Relaxed structures: W

In pure W, every W atom was replaced by Fe or Ag. Each began in the structure of W, and the atoms and the lattice relaxed within its symmetry.

Fe (Im-3m), spin-polarized, relaxed in PW91 (VASP):
{"group": "Im-3m", "cell": {"a": 2.828}, "sites": [["Fe", "2a", 0, 0, 0]]}

Ag (Im-3m), unstable to distortion according to a learned potential, relaxed in PBE (GPAW):
{"group": "Im-3m", "cell": {"a": 3.299}, "sites": [["Ag", "2a", 0, 0, 0]]}

Ag (Im-3m), unstable to distortion according to a learned potential, relaxed in PW91 (VASP):
{"group": "Im-3m", "cell": {"a": 3.301}, "sites": [["Ag", "2a", 0, 0, 0]]}

Ag (Im-3m), unstable to distortion according to a learned potential, relaxed in PBEsol (SIESTA):
{"group": "Im-3m", "cell": {"a": 3.241}, "sites": [["Ag", "2a", 0, 0, 0]]}
